Trigonal Na2VSi3O9 from first principles

The starting structure is that of K2TiSi3O9 (R3), with Ti replaced by V, and K replaced by Na.

Method
VASP relaxed the atoms and the lattice in PBE+U, with PBE PAW potentials (O, Na_pv, Si, V_pv), a 520 eV cutoff, Gaussian smearing of 0.05 eV, U = 3.25 eV on V d and 3×3×3 k-points along the computed cell's own vectors. r2SCAN was run once at that geometry, with no U, from the same starting spins. The spins are collinear and spin–orbit coupling is left out, so no moment has an orbital part. An atom's moment is the part within a sphere round it, so the atoms' moments needn't add up to the cell's. In a test, such moments on V to Ni lay typically 0.2 to 0.4 μB from measured ordered moments. In a test, a search of spin orders like the one below ended with antiparallel spins for three in four known antiferromagnets, and with parallel ones for seven in eight ferromagnets.

Computing times, on virtual CPUs of a shared server
Method | k-points | Work | Runs | Total CPU time
PBE+U (VASP) | 3×3×3 | 1 cell of 30 atoms, relaxed | 5 | 73 min
r2SCAN (VASP) | 3×3×3 | 1 cell of 30 atoms, fixed geometry | 1 | 1.7 h
A total includes any relaxation, mostly from another method's geometry, and further runs for band edges, spin states, other properties or references, whose cells and meshes can differ.

The PBE+U formation energy is against the pure elements, each relaxed by the same method but with no U on V. It includes the fitted corrections of Wang et al. (2021) that the Materials Project uses: −0.687 eV for each O and −1.700 eV for each V. In a test on known compounds, such values lay typically 0.05 eV per atom from measured enthalpies, and over 0.18 in one case of ten. It doesn't show whether the crystal is stable against other compounds.

Structure
The crystal is trigonal, R3 (No. 146, hexagonal axes), with a = 9.846 Å, c = 14.432 Å. These and the sites are of the conventional cell, and the computed one has 30 atoms.

Element | Site | Position | Spin moment in PBE+U (μB) | Spin moment in r2SCAN (μB)
O | 9b | 0.1745, 0.1452, 0.1328 | −0.01 | −0.02
O | 9b | 0.0661, 0.6139, 0.1107 | 0.00 | 0.00
O | 9b | 0.3458, 0.3306, 0.2787 | 0.00 | 0.00
O | 9b | 0.1837, 0.0534, 0.6657 | −0.01 | −0.01
O | 9b | 0.4840, 0.2498, 0.1586 | −0.01 | −0.02
O | 9b | 0.0287, 0.1784, 0.2905 | 0.00 | −0.02
Na | 9b | 0.4552, 0.0947, 0.3169 | 0.00 | 0.00
Na | 3a | 0, 0, 0.5261 | 0.00 | 0.00
Si | 9b | 0.3431, 0.2880, 0.1679 | 0.00 | 0.00
Si | 9b | 0.0218, 0.5459, 0.0027 | 0.00 | 0.00
V | 3a | 0, 0, 0.2106 | 1.02 | 1.09
V | 3a | 0, 0, 0.7465 | 1.00 | 1.04

Results
Property | Method and value
Net spin moment of the 30-atom cell | PBE+U gives 2.00 μB, r2SCAN gives 2.00 μB
Formation energy | PBE+U gives −2.868 eV/atom
Volume | PBE+U gives 13.46 Å³ per atom

In PBE+U the state given has parallel spins, and a gap at the computed k-points. Its spins started with sizes of 3 μB on V. The crystal was first relaxed from a start with parallel spins, and one other pattern of signs was then tried at that geometry. The first state is the one given. The other had antiparallel spins that cancel, and lay within 1 meV per atom of V of it, above or below. So small a difference leaves the true order open. The relaxation kept the symmetry of the atoms and their starting spins. Any distortions of under 0.02 Å were then averaged out.